Relaxed structures from a DFT study of Nb on Si's site in SiC (F-43m)

They can include metastable forms, forms that only their symmetry keeps from distorting, and reference structures, such as a clean host or a free molecule. Many lattices were held, and may come from another functional.

A supercell with the defect (32 C, 1 Nb and 31 Si atoms, charge +1), relaxed in r2SCAN:
64
Lattice="0 8.7081 0 -8.7081 0 0 0 0 8.7081" pbc="T T T"
Si -4.354 0 0
Nb 0 0.001 0
Si -2.208 2.209 0.01
Si -4.354 4.355 0
Si 0 4.355 0
Si -6.5 6.5 0.01
C -3.268 1.091 1.09
C -5.432 3.277 1.092
C -1.09 3.269 1.09
C -7.618 5.44 1.09
C -3.276 5.432 1.092
C -5.439 7.618 1.09
C -7.542 1.166 1.166
C -1.165 7.543 1.166
Si -2.208 0.01 2.209
Si -4.354 2.183 2.182
Si -0.009 2.209 2.209
Si -6.526 4.355 2.182
Si -2.182 4.355 2.182
Si -8.698 6.5 2.209
Si -4.354 6.526 2.182
Si -6.5 8.699 2.209
C -5.432 1.092 3.276
C -1.09 1.091 3.269
C -7.616 3.277 3.276
C -3.267 3.267 3.267
C -5.441 5.442 3.267
C -1.091 5.432 3.276
C -7.618 7.618 3.269
C -3.276 7.617 3.276
Si -4.354 0 4.354
Si 0 0 4.354
Si -6.526 2.183 4.354
Si -2.182 2.183 4.354
Si -4.354 4.355 4.354
Si 0 4.355 4.354
Si -6.526 6.526 4.354
Si -2.182 6.526 4.354
C -7.618 1.091 5.44
C -3.276 1.092 5.432
C -5.441 3.267 5.442
C -1.091 3.277 5.432
C -7.616 5.432 5.432
C -3.267 5.442 5.442
C -5.432 7.617 5.432
C -1.09 7.618 5.44
Si -6.5 0.01 6.5
Si -8.698 2.209 6.5
Si -4.354 2.183 6.526
Si -6.526 4.355 6.526
Si -2.182 4.355 6.526
Si -4.354 6.526 6.526
Si -0.009 6.5 6.5
Si -2.208 8.699 6.5
C -1.166 1.166 7.542
C -7.542 7.543 7.543
C -5.439 1.091 7.618
C -7.618 3.269 7.618
C -3.276 3.277 7.617
C -5.432 5.432 7.617
C -1.09 5.44 7.618
C -3.268 7.618 7.618
Si -6.5 2.209 8.699
Si -2.208 6.5 8.699

A supercell with the defect (108 C, 1 Nb and 107 Si atoms, charge +1), relaxed in r2SCAN:
216
Lattice="0 13.0622 0 -13.0622 0 0 0 0 13.0622" pbc="T T T"
Si -8.701 0 0
Si -4.362 0 0
Si -6.531 2.18 0
Si -2.213 2.213 0.01
Si -4.365 4.365 0.002
Si 0 4.362 0
Si -10.883 6.531 0
Si -6.531 6.531 0
Si -2.179 6.531 0
Si -8.697 8.697 0.002
Si 0 8.701 0
Si -10.849 10.849 0.01
Si -6.531 10.883 0
C -7.619 1.089 1.089
C -3.27 1.09 1.091
C -9.781 3.281 1.092
C -5.445 3.268 1.09
C -1.091 3.27 1.091
C -11.973 5.443 1.089
C -7.616 5.446 1.09
C -3.268 5.445 1.09
C -9.794 7.617 1.09
C -5.446 7.616 1.09
C -1.089 7.619 1.089
C -11.972 9.792 1.091
C -7.617 9.794 1.09
C -3.281 9.781 1.092
C -9.793 11.971 1.091
C -5.443 11.973 1.089
C -11.895 1.167 1.17
C -1.164 11.898 1.164
Si -6.531 0 2.179
Si -2.212 0.01 2.212
Si -8.699 2.181 2.181
Si -4.363 2.183 2.183
Si -0.01 2.213 2.213
Si -10.881 4.363 2.181
Si -6.531 4.357 2.18
Si -2.183 4.363 2.183
Si -8.705 6.531 2.18
Si -4.357 6.531 2.18
Si 0 6.531 2.179
Si -10.879 8.7 2.183
Si -6.531 8.705 2.18
Si -2.181 8.7 2.181
Si -13.053 10.851 2.212
Si -8.7 10.879 2.183
Si -4.362 10.881 2.181
Si -10.849 13.052 2.213
C -9.78 1.092 3.282
C -5.445 1.089 3.268
C -1.091 1.09 3.27
C -11.97 3.282 3.282
C -7.618 3.268 3.268
C -3.268 3.267 3.268
C -9.794 5.444 3.268
C -5.443 5.443 3.267
C -1.09 5.445 3.268
C -11.973 7.617 3.268
C -7.619 7.619 3.267
C -3.268 7.618 3.268
C -9.795 9.795 3.268
C -5.445 9.794 3.268
C -1.092 9.781 3.281
C -11.972 11.971 3.27
C -7.617 11.973 3.268
C -3.281 11.97 3.281
Si -4.364 0.002 4.364
Si 0 0 4.362
Si -10.881 2.181 4.363
Si -6.531 2.18 4.357
Si -2.183 2.183 4.363
Si -8.706 4.356 4.356
Si -4.357 4.357 4.357
Si -0.002 4.365 4.365
Si -10.882 6.531 4.357
Si -6.531 6.531 4.356
Si -2.18 6.531 4.357
Si -13.061 8.698 4.364
Si -8.705 8.706 4.357
Si -4.356 8.706 4.356
Si -10.879 10.879 4.363
Si -6.531 10.883 4.357
Si -2.181 10.881 4.362
Si -8.697 13.06 4.365
C -11.973 1.089 5.443
C -7.616 1.09 5.447
C -3.268 1.089 5.445
C -9.794 3.268 5.445
C -5.443 3.267 5.443
C -1.09 3.268 5.445
C -11.972 5.446 5.447
C -7.619 5.443 5.443
C -3.267 5.443 5.443
C -9.795 7.619 5.443
C -5.443 7.619 5.443
C -1.09 7.616 5.446
C -11.973 9.794 5.445
C -7.619 9.795 5.443
C -3.268 9.794 5.445
C -9.794 11.973 5.445
C -5.446 11.972 5.446
C -1.089 11.973 5.443
Si -10.883 0 6.531
Si -6.531 0 6.531
Si -2.179 0 6.531
Si -8.705 2.18 6.531
Si -4.357 2.18 6.531
Si 0 2.18 6.531
Si -10.882 4.357 6.531
Si -6.531 4.356 6.531
Si -2.18 4.357 6.531
Si -8.706 6.531 6.531
Si -4.356 6.531 6.531
Si 0 6.531 6.531
Si -10.882 8.705 6.531
Si -6.531 8.706 6.531
Si -2.18 8.705 6.531
Si -8.705 10.883 6.531
Si -4.357 10.883 6.531
Si 0 10.883 6.531
C -9.794 1.089 7.618
C -5.447 1.09 7.616
C -1.089 1.089 7.619
C -11.973 3.268 7.618
C -7.619 3.267 7.619
C -3.268 3.268 7.618
C -9.795 5.443 7.619
C -5.443 5.443 7.619
C -1.09 5.446 7.616
C -11.972 7.616 7.616
C -7.619 7.619 7.619
C -3.267 7.619 7.619
C -9.794 9.794 7.618
C -5.443 9.795 7.619
C -1.09 9.794 7.617
C -11.973 11.973 7.619
C -7.616 11.972 7.616
C -3.268 11.973 7.617
Si -8.697 0.002 8.697
Si 0 0 8.701
Si -10.879 2.183 8.7
Si -6.531 2.18 8.705
Si -2.181 2.181 8.699
Si -13.06 4.365 8.697
Si -8.705 4.357 8.705
Si -4.356 4.356 8.706
Si -10.882 6.531 8.705
Si -6.531 6.531 8.706
Si -2.18 6.531 8.705
Si -8.706 8.706 8.706
Si -4.357 8.706 8.705
Si -0.002 8.697 8.697
Si -10.881 10.881 8.699
Si -6.531 10.883 8.705
Si -2.183 10.879 8.7
Si -4.365 13.06 8.697
C -11.972 1.09 9.793
C -7.618 1.089 9.794
C -3.282 1.092 9.78
C -9.795 3.267 9.795
C -5.445 3.268 9.794
C -1.092 3.281 9.781
C -11.973 5.445 9.794
C -7.619 5.443 9.795
C -3.268 5.444 9.794
C -9.794 7.618 9.794
C -5.443 7.619 9.795
C -1.09 7.617 9.794
C -11.97 9.78 9.78
C -7.618 9.794 9.794
C -3.268 9.795 9.795
C -9.781 11.97 9.781
C -5.445 11.973 9.794
C -1.091 11.971 9.793
Si -10.849 0.009 10.849
Si -13.053 2.213 10.849
Si -0.01 10.849 10.849
Si -2.213 13.052 10.849
Si -6.531 0 10.883
Si -8.7 2.183 10.879
Si -4.363 2.181 10.881
Si -10.879 4.363 10.879
Si -6.531 4.357 10.882
Si -2.181 4.363 10.881
Si -8.705 6.531 10.882
Si -4.357 6.531 10.882
Si 0 6.531 10.883
Si -10.881 8.699 10.881
Si -6.531 8.705 10.882
Si -2.183 8.7 10.879
Si -8.699 10.881 10.881
Si -4.363 10.879 10.879
C -1.17 1.167 11.895
C -11.895 11.892 11.895
C -9.793 1.09 11.972
C -5.443 1.089 11.973
C -11.972 3.269 11.972
C -7.618 3.268 11.973
C -3.282 3.282 11.97
C -9.794 5.445 11.973
C -5.447 5.446 11.972
C -1.089 5.443 11.973
C -11.973 7.619 11.973
C -7.616 7.616 11.972
C -3.268 7.617 11.973
C -9.78 9.78 11.97
C -5.445 9.794 11.973
C -1.091 9.792 11.972
C -7.619 11.973 11.973
C -3.27 11.971 11.972
Nb -13.059 0.003 13.059
Si -10.849 2.213 13.053
Si -8.697 4.365 13.06
Si -4.364 8.698 13.061
Si -2.212 10.851 13.053

A supercell with the defect (32 C, 1 Nb and 31 Si atoms, charge +1), relaxed in HSE06 with r2SCAN's correction to the forces for the k-mesh:
64
Lattice="0 8.6873 0 -8.6873 0 0 0 0 8.6873" pbc="T T T"
Nb 0.001 0.001 -0.001
Si -2.202 2.204 0.009
Si -4.343 4.345 -0.001
Si -6.483 6.485 0.009
C -3.262 1.087 1.088
C -5.42 3.267 1.09
C -1.088 3.26 1.088
C -7.601 5.426 1.089
C -3.269 5.418 1.09
C -5.427 7.599 1.088
C -7.529 1.158 1.16
C -1.161 7.526 1.161
Si -2.202 0.011 2.202
Si -4.343 2.178 2.176
Si -0.009 2.204 2.202
Si -6.509 4.344 2.176
Si -2.176 4.345 2.176
Si -8.677 6.485 2.202
Si -4.342 6.511 2.176
Si -6.483 8.678 2.202
C -5.42 1.088 3.269
C -1.088 1.087 3.262
C -7.599 3.267 3.269
C -3.26 3.258 3.26
C -5.429 5.428 3.26
C -1.09 5.418 3.269
C -7.601 7.599 3.262
C -3.269 7.598 3.269
Si -8.686 0.001 4.343
Si -4.343 0.001 4.343
Si -6.509 2.178 4.342
Si -2.176 2.178 4.343
Si -4.343 4.345 4.343
Si 0.001 4.345 4.343
Si -6.509 6.511 4.343
Si -2.176 6.511 4.342
C -7.601 1.087 5.427
C -3.269 1.088 5.42
C -5.429 3.258 5.429
C -1.09 3.267 5.42
C -7.599 5.418 5.42
C -3.26 5.428 5.429
C -5.42 7.597 5.42
C -1.088 7.599 5.427
Si -6.483 0.011 6.483
Si -8.676 2.204 6.483
Si -4.342 2.178 6.509
Si -6.509 4.345 6.509
Si -2.176 4.344 6.509
Si -4.343 6.511 6.51
Si -0.009 6.485 6.483
Si -2.202 8.678 6.483
C -1.16 1.158 7.529
C -7.529 7.527 7.529
C -5.427 1.087 7.601
C -7.601 3.26 7.601
C -3.269 3.267 7.599
C -5.42 5.418 7.599
C -1.088 5.426 7.601
C -3.262 7.599 7.601
Si -4.343 0.001 8.686
Si -6.483 2.204 8.676
Si -8.686 4.345 8.686
Si -2.202 6.485 8.677

A supercell with the defect (32 C, 1 Nb and 31 Si atoms, charge +1), relaxed in PBEsol with r2SCAN's correction to the forces for the k-mesh:
64
Lattice="0 8.7165 0 -8.7165 0 0 0 0 8.7165" pbc="T T T"
Si -4.357 0.001 -0.001
Si -2.209 2.21 0.011
Si 0.001 4.359 -0.001
Si -6.506 6.508 0.011
C -3.273 1.09 1.092
C -5.439 3.278 1.094
C -1.092 3.271 1.092
C -7.626 5.443 1.092
C -3.279 5.437 1.094
C -5.445 7.624 1.092
C -7.554 1.163 1.166
C -1.162 7.554 1.162
Si -2.208 0.013 2.208
Si -4.358 2.185 2.183
Si -0.011 2.21 2.209
Si -6.532 4.359 2.183
Si -2.183 4.36 2.183
Si -8.703 6.509 2.208
Si -4.357 6.533 2.183
Si -6.506 8.705 2.209
C -5.439 1.091 3.28
C -1.092 1.09 3.273
C -7.625 3.278 3.28
C -3.271 3.269 3.271
C -5.447 5.446 3.271
C -1.094 5.437 3.279
C -7.626 7.624 3.273
C -3.279 7.623 3.279
Si -4.357 0.001 4.357
Si 0.001 0.001 4.357
Si -6.531 2.185 4.357
Si -2.183 2.185 4.358
Si -8.715 4.359 4.357
Si -4.357 4.359 4.357
Si -6.532 6.533 4.358
Si -2.183 6.533 4.357
C -7.626 1.09 5.445
C -3.28 1.091 5.438
C -5.447 3.269 5.447
C -1.094 3.278 5.439
C -7.625 5.437 5.439
C -3.271 5.446 5.447
C -5.439 7.623 5.439
C -1.092 7.624 5.445
Si -6.506 0.012 6.506
Si -8.704 2.21 6.506
Si -4.357 2.185 6.531
Si -6.531 4.36 6.531
Si -2.183 4.359 6.532
Si -4.358 6.533 6.532
Si -0.011 6.508 6.506
Si -2.209 8.705 6.506
C -5.445 1.09 7.626
C -1.166 1.163 7.554
C -7.626 3.271 7.626
C -3.28 3.278 7.625
C -5.439 5.437 7.625
C -1.092 5.443 7.626
C -7.554 7.55 7.554
C -3.273 7.624 7.626
Nb -8.714 0.003 8.714
Si -6.506 2.21 8.704
Si -4.357 4.359 8.715
Si -2.208 6.509 8.704
